Relaxed structures: Hf3Sn2S7Se3

In Hf3Sn2S7Se3, one Se atom in 9 (site 3 of 3) was replaced by P, As or Sb. All runs used one cell of 45 atoms, in which the atoms and the lattice relaxed.

Hf3Sn2S7Se3 (P3m1), relaxed in LDA (SIESTA):
{"group": "P3m1", "cell": {"a": 3.634, "c": 28.593}, "sites": [["Hf", "1a", 0, 0, 0.2009], ["Hf", "1a", 0, 0, 0.3942], ["Hf", "1a", 0, 0, 0.8022], ["S", "1b", "1/3", "2/3", 0.0586], ["S", "1b", "1/3", "2/3", 0.2501], ["S", "1b", "1/3", "2/3", 0.4435], ["S", "1b", "1/3", "2/3", 0.8514], ["S", "1c", "2/3", "1/3", 0.1517], ["S", "1c", "2/3", "1/3", 0.3451], ["S", "1c", "2/3", "1/3", 0.753], ["Se", "1b", "1/3", "2/3", 0.656], ["Se", "1c", "2/3", "1/3", 0.5403], ["Se", "1c", "2/3", "1/3", 0.9486], ["Sn", "1a", 0, 0, 0.0063], ["Sn", "1a", 0, 0, 0.5981]]}

P substituting for Se (site 3 of 3) in Hf3Sn2S7Se3 (P3m1), 1 in 9, spin-polarized, relaxed in r2SCAN+D3(BJ) (our DFT code):
{"group": "P31m", "cell": {"a": 6.366, "c": 30.17}, "sites": [["Hf", "3c", 0, 0.6666, 0.1978], ["Hf", "3c", 0, 0.6666, 0.6056], ["Hf", "3c", 0, "2/3", 0.799], ["P", "1a", 0, 0, 0.4544], ["S", "1a", 0, 0, 0.2448], ["S", "1a", 0, 0, 0.6525], ["S", "1a", 0, 0, 0.8459], ["S", "2b", "1/3", "2/3", 0.2446], ["S", "2b", "1/3", "2/3", 0.6525], ["S", "2b", "1/3", "2/3", 0.8459], ["S", "3c", 0, 0.3331, 0.5586], ["S", "3c", 0, 0.3332, 0.1508], ["S", "3c", 0, "1/3", 0.7521], ["S", "3c", 0, "1/3", 0.9455], ["Se", "1a", 0, 0, 0.0475], ["Se", "2b", "1/3", "2/3", 0.0475], ["Se", "2b", "1/3", "2/3", 0.457], ["Se", "3c", 0, 0.3422, 0.3475], ["Sn", "3c", 0, 0.6667, 0.994], ["Sn", "3c", 0, 0.676, 0.4024]]}

P substituting for Se (site 3 of 3) in Hf3Sn2S7Se3 (P3m1), 1 in 9, spin-polarized, relaxed in rVV10 (our DFT code):
{"group": "P31m", "cell": {"a": 6.46, "c": 30.037}, "sites": [["Hf", "3c", 0, 0.6666, 0.1973], ["Hf", "3c", 0, 0.6667, 0.6063], ["Hf", "3c", 0, "2/3", 0.7992], ["P", "1a", 0, 0, 0.4556], ["S", "1a", 0, 0, 0.245], ["S", "1a", 0, 0, 0.6537], ["S", "1a", 0, 0, 0.8467], ["S", "2b", "1/3", "2/3", 0.2447], ["S", "2b", "1/3", "2/3", 0.6537], ["S", "2b", "1/3", "2/3", 0.8467], ["S", "3c", 0, 0.3331, 0.5587], ["S", "3c", 0, 0.3332, 0.1497], ["S", "3c", 0, "1/3", 0.7517], ["S", "3c", 0, "1/3", 0.9436], ["Se", "1a", 0, 0, 0.049], ["Se", "2b", "1/3", "2/3", 0.049], ["Se", "2b", "1/3", "2/3", 0.4591], ["Se", "3c", 0, 0.343, 0.3456], ["Sn", "3c", 0, 0.6667, 0.9936], ["Sn", "3c", 0, 0.6762, 0.4025]]}

As substituting for Se (site 3 of 3) in Hf3Sn2S7Se3 (P3m1), 1 in 9, spin-polarized, relaxed in r2SCAN+D3(BJ) (our DFT code):
{"group": "P31m", "cell": {"a": 6.372, "c": 30.216}, "sites": [["As", "1a", 0, 0, 0.4573], ["Hf", "3c", 0, 0.6666, 0.1972], ["Hf", "3c", 0, 0.6667, 0.6064], ["Hf", "3c", 0, "2/3", 0.7995], ["S", "1a", 0, 0, 0.2441], ["S", "1a", 0, 0, 0.6532], ["S", "1a", 0, 0, 0.8462], ["S", "2b", "1/3", "2/3", 0.2439], ["S", "2b", "1/3", "2/3", 0.6532], ["S", "2b", "1/3", "2/3", 0.8462], ["S", "3c", 0, 0.3332, 0.1504], ["S", "3c", 0, 0.3332, 0.5595], ["S", "3c", 0, 0.3333, 0.9456], ["S", "3c", 0, "1/3", 0.7526], ["Se", "1a", 0, 0, 0.0474], ["Se", "2b", "1/3", "2/3", 0.0474], ["Se", "2b", "1/3", "2/3", 0.4561], ["Se", "3c", 0, 0.3408, 0.3467], ["Sn", "3c", 0, 0.6667, 0.994], ["Sn", "3c", 0, 0.6731, 0.4009]]}

As substituting for Se (site 3 of 3) in Hf3Sn2S7Se3 (P3m1), 1 in 9, spin-polarized, relaxed in rVV10 (our DFT code):
{"group": "P31m", "cell": {"a": 6.467, "c": 30.086}, "sites": [["As", "1a", 0, 0, 0.4589], ["Hf", "3c", 0, 0.6666, 0.1968], ["Hf", "3c", 0, "2/3", 0.6071], ["Hf", "3c", 0, "2/3", 0.7996], ["S", "1a", 0, 0, 0.2443], ["S", "1a", 0, 0, 0.6544], ["S", "1a", 0, 0, 0.847], ["S", "2b", "1/3", "2/3", 0.244], ["S", "2b", "1/3", "2/3", 0.6544], ["S", "2b", "1/3", "2/3", 0.847], ["S", "3c", 0, 0.3331, 0.5596], ["S", "3c", 0, 0.3331, 0.1493], ["S", "3c", 0, 0.3333, 0.7522], ["S", "3c", 0, 0.3333, 0.9437], ["Se", "1a", 0, 0, 0.0488], ["Se", "2b", "1/3", "2/3", 0.0488], ["Se", "2b", "1/3", "2/3", 0.4582], ["Se", "3c", 0, 0.3415, 0.3446], ["Sn", "3c", 0, 0.6667, 0.9936], ["Sn", "3c", 0, 0.6729, 0.4008]]}

Sb substituting for Se (site 3 of 3) in Hf3Sn2S7Se3 (P3m1), 1 in 9, relaxed in r2SCAN+D3(BJ) (our DFT code):
{"group": "P31m", "cell": {"a": 6.383, "c": 30.369}, "sites": [["Hf", "3c", 0, 0.6665, 0.1959], ["Hf", "3c", 0, "2/3", 0.8006], ["Hf", "3c", 0, 0.6667, 0.6085], ["S", "1a", 0, 0, 0.2425], ["S", "1a", 0, 0, 0.6549], ["S", "1a", 0, 0, 0.847], ["S", "2b", "1/3", "2/3", 0.2423], ["S", "2b", "1/3", "2/3", 0.6549], ["S", "2b", "1/3", "2/3", 0.847], ["S", "3c", 0, 0.3331, 0.1494], ["S", "3c", 0, "1/3", 0.946], ["S", "3c", 0, 0.3333, 0.7541], ["S", "3c", 0, 0.3334, 0.5619], ["Sb", "1a", 0, 0, 0.4617], ["Se", "1a", 0, 0, 0.0471], ["Se", "2b", "1/3", "2/3", 0.0471], ["Se", "2b", "1/3", "2/3", 0.4541], ["Se", "3c", 0, 0.34, 0.3441], ["Sn", "3c", 0, 0.6667, 0.9941], ["Sn", "3c", 0, 0.6684, 0.3976]]}

Sb substituting for Se (site 3 of 3) in Hf3Sn2S7Se3 (P3m1), 1 in 9, relaxed in rVV10 (our DFT code):
{"group": "P31m", "cell": {"a": 6.472, "c": 30.262}, "sites": [["Hf", "3c", 0, 0.6665, 0.1954], ["Hf", "3c", 0, "2/3", 0.8007], ["Hf", "3c", 0, 0.6667, 0.6096], ["S", "1a", 0, 0, 0.2427], ["S", "1a", 0, 0, 0.6564], ["S", "1a", 0, 0, 0.8477], ["S", "2b", "1/3", "2/3", 0.2424], ["S", "2b", "1/3", "2/3", 0.6564], ["S", "2b", "1/3", "2/3", 0.8477], ["S", "3c", 0, 0.3331, 0.5622], ["S", "3c", 0, 0.3331, 0.1483], ["S", "3c", 0, 0.3333, 0.944], ["S", "3c", 0, 0.3333, 0.7536], ["Sb", "1a", 0, 0, 0.4641], ["Se", "1a", 0, 0, 0.0484], ["Se", "2b", "1/3", "2/3", 0.0484], ["Se", "2b", "1/3", "2/3", 0.4564], ["Se", "3c", 0, 0.3401, 0.3418], ["Sn", "3c", 0, 0.6667, 0.9936], ["Sn", "3c", 0, 0.6687, 0.3969]]}

Sb substituting for Se (site 3 of 3) in Hf3Sn2S7Se3 (P3m1), 1 in 9, relaxed in LDA (SIESTA):
{"group": "P31m", "cell": {"a": 6.271, "c": 28.93}, "sites": [["Hf", "3c", 0, 0.6666, 0.1954], ["Hf", "3c", 0, 0.6667, 0.8007], ["Hf", "3c", 0, 0.6669, 0.6095], ["S", "1a", 0, 0, 0.2447], ["S", "1a", 0, 0, 0.6582], ["S", "1a", 0, 0, 0.8495], ["S", "2b", "1/3", "2/3", 0.2444], ["S", "2b", "1/3", "2/3", 0.658], ["S", "2b", "1/3", "2/3", 0.8495], ["S", "3c", 0, 0.3324, 0.5601], ["S", "3c", 0, 0.3332, 0.1466], ["S", "3c", 0, 0.3333, 0.9418], ["S", "3c", 0, 0.3333, 0.7518], ["Sb", "1a", 0, 0, 0.4676], ["Se", "1a", 0, 0, 0.0509], ["Se", "2b", "1/3", "2/3", 0.0509], ["Se", "2b", "1/3", "2/3", 0.4583], ["Se", "3c", 0, 0.3391, 0.3392], ["Sn", "3c", 0, 0.6667, 0.9937], ["Sn", "3c", 0, 0.6706, 0.3967]]}
